Relaxed structures: InNbO4

In InNbO4, one Nb atom in 4 was replaced by Ti, Sn or W. All runs used one cell of 24 atoms, in which the atoms and the lattice relaxed.

Ti substituting for Nb in InNbO4 (P2/c), 1 in 4, spin-polarized, relaxed in r2SCAN (VASP):
24
Lattice="-4.7391 0 -5.1516 4.9233 0 -5.1799 4.8312 -5.797 -0.0141" pbc="T T T"
Nb 5.009 -4.787 -9.1
In 2.577 -1.857 -9.047
O 1.409 -3.599 -8.256
O 1.184 -0.594 -8.07
O 3.926 -5.213 -7.454
O 3.724 -2.177 -7.245
In 2.572 -3.927 -6.466
Nb 0.115 -1.017 -6.457
O 1.365 -2.208 -5.693
O 6.169 -2.177 -5.697
O 1.148 -5.2 -5.509
O 5.966 -5.213 -5.489
O -0.953 -0.594 -4.844
O 3.902 -0.617 -4.849
O -1.179 -3.599 -4.659
O 3.659 -3.601 -4.644
In 2.485 -1.851 -3.881
Nb 4.884 -4.787 -3.843
O 1.31 -3.601 -3.119
O 1.068 -0.617 -2.914
O 3.822 -5.2 -2.253
O 3.604 -2.208 -2.069
In 2.398 -3.927 -1.297
Ti 0.023 -0.992 -1.291

Ti substituting for Nb in InNbO4 (P2/c), 1 in 4, spin-polarized, relaxed in PBEsol (Quantum ESPRESSO):
24
Lattice="-4.7231 0 -5.1253 4.9041 0 -5.151 4.8136 -5.7795 -0.0128" pbc="T T T"
Nb 4.987 -4.779 -9.058
In 2.565 -1.854 -8.998
O 1.405 -3.583 -8.206
O 1.184 -0.585 -8.029
O 3.91 -5.201 -7.412
O 3.706 -2.173 -7.206
In 2.565 -3.912 -6.429
Nb 0.113 -1.008 -6.423
O 1.359 -2.202 -5.658
O 6.148 -2.173 -5.665
O 1.147 -5.188 -5.488
O 5.944 -5.201 -5.459
O -0.958 -0.585 -4.817
O 3.89 -0.612 -4.821
O -1.179 -3.583 -4.639
O 3.643 -3.588 -4.617
In 2.475 -1.839 -3.86
Nb 4.867 -4.779 -3.813
O 1.306 -3.588 -3.103
O 1.059 -0.612 -2.899
O 3.802 -5.188 -2.232
O 3.59 -2.202 -2.062
In 2.385 -3.912 -1.291
Ti 0.023 -1.008 -1.285

Sn substituting for Nb in InNbO4 (P2/c), 1 in 4, spin-polarized, relaxed in r2SCAN (VASP):
24
Lattice="-4.7859 0 -5.2094 4.9342 0 -5.203 4.86 -5.8277 0.0032" pbc="T T T"
Nb 4.963 -4.788 -9.074
In 2.56 -1.841 -9.109
O 1.37 -3.618 -8.319
O 1.152 -0.596 -8.108
O 3.917 -5.233 -7.472
O 3.662 -2.279 -7.337
In 2.52 -3.962 -6.499
Nb 0.093 -1.039 -6.508
O 6.243 -2.279 -5.672
O 1.353 -2.215 -5.736
O 1.143 -5.226 -5.497
O 5.988 -5.233 -5.538
O -0.967 -0.596 -4.907
O 3.877 -0.589 -4.801
O -1.185 -3.618 -4.696
O 3.665 -3.613 -4.685
Nb 4.943 -4.788 -3.935
In 2.486 -1.876 -3.903
O 1.306 -3.613 -3.121
O 1.094 -0.589 -3.005
O 3.829 -5.226 -2.309
O 3.619 -2.215 -2.071
In 2.451 -3.962 -1.307
Sn 0.019 -0.938 -1.302

Sn substituting for Nb in InNbO4 (P2/c), 1 in 4, spin-polarized, relaxed in PBEsol (Quantum ESPRESSO):
24
Lattice="-4.7716 0 -5.1824 4.9222 0 -5.1784 4.8469 -5.8103 0.002" pbc="T T T"
In 2.555 -1.836 -9.065
Nb 4.956 -4.771 -9.028
O 1.369 -3.607 -8.273
O 1.154 -0.583 -8.072
O 3.905 -5.224 -7.433
O 3.649 -2.286 -7.315
In 2.514 -3.942 -6.471
Nb 0.094 -1.031 -6.475
O 1.343 -2.211 -5.698
O 6.233 -2.286 -5.632
O 1.143 -5.212 -5.468
O 5.977 -5.224 -5.514
O -0.966 -0.583 -4.879
O 3.868 -0.582 -4.769
O -1.181 -3.607 -4.678
O 3.649 -3.596 -4.666
Nb 4.926 -4.771 -3.919
In 2.48 -1.867 -3.884
O 1.311 -3.596 -3.103
O 1.092 -0.582 -3
O 3.817 -5.212 -2.301
O 3.617 -2.211 -2.071
In 2.445 -3.942 -1.298
Sn 0.019 -0.963 -1.295

W substituting for Nb in InNbO4 (P2/c), 1 in 4, spin-polarized, relaxed in r2SCAN (VASP):
24
Lattice="-4.7737 0 -5.1251 4.964 0 -5.1576 4.8688 -5.8059 -0.0163" pbc="T T T"
Nb 5.041 -4.763 -9.003
In 2.601 -1.834 -9.006
O 1.417 -3.594 -8.226
O 1.182 -0.591 -8.027
O 3.955 -5.223 -7.422
O 3.741 -2.21 -7.19
In 2.562 -3.957 -6.44
Nb 0.119 -1.046 -6.427
O 6.235 -2.21 -5.696
O 1.368 -2.221 -5.646
O 1.155 -5.236 -5.452
O 6.02 -5.223 -5.464
O 3.897 -0.595 -4.885
O -0.944 -0.591 -4.827
O -1.179 -3.594 -4.628
O 3.687 -3.588 -4.635
Nb 4.935 -4.763 -3.883
In 2.506 -1.844 -3.864
O 1.324 -3.588 -3.093
O 1.115 -0.595 -2.844
O 3.857 -5.236 -2.276
O 3.643 -2.221 -2.082
In 2.45 -3.957 -1.289
W 0.024 -0.99 -1.285

W substituting for Nb in InNbO4 (P2/c), 1 in 4, spin-polarized, relaxed in PBEsol (Quantum ESPRESSO):
24
Lattice="-4.7554 0 -5.1195 4.9567 0 -5.1629 4.8561 -5.7795 -0.0217" pbc="T T T"
Nb 5.021 -4.753 -9.002
In 2.604 -1.826 -9.008
O 1.439 -3.578 -8.23
O 1.186 -0.588 -8.034
O 3.942 -5.196 -7.42
O 3.758 -2.171 -7.191
In 2.552 -3.94 -6.434
Nb 0.126 -1.032 -6.427
O 1.38 -2.216 -5.664
O 6.206 -2.171 -5.705
O 1.141 -5.215 -5.474
O 6.022 -5.196 -5.476
O 3.908 -0.6 -4.875
O -0.934 -0.588 -4.819
O -1.187 -3.578 -4.623
O 3.684 -3.58 -4.645
Nb 4.942 -4.753 -3.894
In 2.504 -1.849 -3.867
O 1.323 -3.58 -3.089
O 1.099 -0.6 -2.858
O 3.866 -5.215 -2.26
O 3.627 -2.216 -2.07
In 2.455 -3.94 -1.3
W 0.025 -0.974 -1.285
